Relaxed structures: Zr

Biaxial strain was applied to pure Zr in the (10-10) plane. Positive strain is tensile. The atoms and the rest of the lattice relaxed, so that the only stress is the imposed one.

Zr (P63/mmc), +1% biaxial strain in the (10-10) plane, relaxed in PBE (VASP):
{"group": "Cmcm", "cell": {"a": 3.265, "b": 5.551, "c": 5.224}, "sites": [["Zr", "4c", 0, 0.3304, 0.75]]}

Zr (P63/mmc), +1% biaxial strain in the (10-10) plane, relaxed in PBEsol (Quantum ESPRESSO):
{"group": "Cmcm", "cell": {"a": 3.217, "b": 5.46, "c": 5.171}, "sites": [["Zr", "4c", 0, 0.3292, 0.75]]}

Zr (P63/mmc), +2% biaxial strain in the (10-10) plane, relaxed in PBE (VASP):
{"group": "Cmcm", "cell": {"a": 3.298, "b": 5.503, "c": 5.275}, "sites": [["Zr", "4c", 0, 0.328, 0.75]]}

Zr (P63/mmc), +2% biaxial strain in the (10-10) plane, relaxed in PBEsol (Quantum ESPRESSO):
{"group": "Cmcm", "cell": {"a": 3.248, "b": 5.407, "c": 5.222}, "sites": [["Zr", "4c", 0, 0.3259, 0.75]]}

Zr (P63/mmc), +3% biaxial strain in the (10-10) plane, relaxed in PBE (VASP):
{"group": "Cmcm", "cell": {"a": 3.33, "b": 5.449, "c": 5.327}, "sites": [["Zr", "4c", 0, 0.325, 0.75]]}

Zr (P63/mmc), +3% biaxial strain in the (10-10) plane, relaxed in PBEsol (Quantum ESPRESSO):
{"group": "Cmcm", "cell": {"a": 3.28, "b": 5.355, "c": 5.273}, "sites": [["Zr", "4c", 0, 0.3231, 0.75]]}

Zr (P63/mmc), +3% biaxial strain in the (10-10) plane, relaxed in r2SCAN (VASP):
{"group": "Cmcm", "cell": {"a": 3.344, "b": 5.493, "c": 5.306}, "sites": [["Zr", "4c", 0, 0.3264, 0.75]]}

Zr (P63/mmc), +3% biaxial strain in the (10-10) plane, other dimensions held, relaxed in PBE (VASP):
{"group": "Cmcm", "cell": {"a": 3.33, "b": 5.6, "c": 5.327}, "sites": [["Zr", "4c", 0, 0.3294, 0.75]]}

Zr (P63/mmc), +3% biaxial strain in the (10-10) plane, other dimensions held, relaxed in PBEsol (Quantum ESPRESSO):
{"group": "Cmcm", "cell": {"a": 3.28, "b": 5.516, "c": 5.273}, "sites": [["Zr", "4c", 0, 0.3289, 0.75]]}
